Relaxed structures: ScCu5Sn2

One point defect at a time was put into ScCu5Sn2: Cu vacancy (13-fold site); Sn vacancy (12-fold site). The perfect cell has 32 atoms. Its lattice was held, and the atoms relaxed.

ScCu5Sn2 (P4/mmm), relaxed in PBEsol:
{"group": "P4/mmm", "cell": {"a": 4.243, "c": 6.677}, "sites": [["Cu", "1d", 0.5, 0.5, 0.5], ["Cu", "4i", 0, 0.5, 0.2715], ["Sc", "1a", 0, 0, 0], ["Sn", "1b", 0, 0, 0.5], ["Sn", "1c", 0.5, 0.5, 0]]}

A neutral Cu vacancy (13-fold site) in ScCu5Sn2 (P4/mmm), 32-atom cell, relaxed in PBEsol:
{"group": "Imm2", "cell": {"a": 8.486, "b": 8.486, "c": 13.354}, "sites": [["Cu", "2a", 0, 0, 0.1266], ["Cu", "2a", 0, 0, 0.6188], ["Cu", "2a", 0, 0, 0.8845], ["Cu", "2b", 0, 0.5, 0.1056], ["Cu", "2b", 0, 0.5, 0.3909], ["Cu", "2b", 0, 0.5, 0.6116], ["Cu", "2b", 0, 0.5, 0.8974], ["Cu", "4d", 0, 0.242, 0.4876], ["Cu", "4d", 0, 0.2436, 0.0104], ["Cu", "8e", 0.2396, 0.2441, 0.8855], ["Cu", "8e", 0.2398, 0.2426, 0.6117], ["Sc", "4c", 0.2473, 0.5, 0.2496], ["Sc", "4c", 0.2484, 0, 0.2531], ["Sn", "4c", 0.2285, 0, 0.4898], ["Sn", "4c", 0.2442, 0, 0.0046], ["Sn", "4d", 0, 0.2532, 0.75], ["Sn", "4d", 0, 0.2535, 0.2502]]}

A neutral Cu vacancy (13-fold site) in ScCu5Sn2 (P4/mmm), 32-atom cell, relaxed in r2SCAN:
{"group": "Imm2", "cell": {"a": 8.551, "b": 8.551, "c": 13.407}, "sites": [["Cu", "2a", 0, 0, 0.1268], ["Cu", "2a", 0, 0, 0.6174], ["Cu", "2a", 0, 0, 0.8855], ["Cu", "2b", 0, 0.5, 0.1067], ["Cu", "2b", 0, 0.5, 0.3918], ["Cu", "2b", 0, 0.5, 0.6102], ["Cu", "2b", 0, 0.5, 0.8974], ["Cu", "4d", 0, 0.239, 0.4836], ["Cu", "4d", 0, 0.2439, 0.0132], ["Cu", "8e", 0.2359, 0.2438, 0.6108], ["Cu", "8e", 0.2385, 0.2449, 0.8864], ["Sc", "4c", 0.2476, 0.5, 0.2496], ["Sc", "4c", 0.2482, 0, 0.2533], ["Sn", "4c", 0.2316, 0, 0.4912], ["Sn", "4c", 0.244, 0, 0.0043], ["Sn", "4d", 0, 0.2528, 0.7504], ["Sn", "4d", 0, 0.2541, 0.2495]]}

A neutral Sn vacancy (12-fold site) in ScCu5Sn2 (P4/mmm), 32-atom cell, relaxed in PBEsol:
{"group": "I4/mmm", "cell": {"a": 8.486, "c": 13.354}, "sites": [["Cu", "4d", 0, 0.5, 0.25], ["Cu", "4e", 0, 0, 0.2849], ["Cu", "16n", 0, 0.2372, 0.1367], ["Cu", "16n", 0, 0.264, 0.3655], ["Sc", "8h", 0.2439, 0.2439, 0.5], ["Sn", "2a", 0, 0, 0], ["Sn", "4c", 0, 0.5, 0], ["Sn", "8f", 0.25, 0.25, 0.25]]}
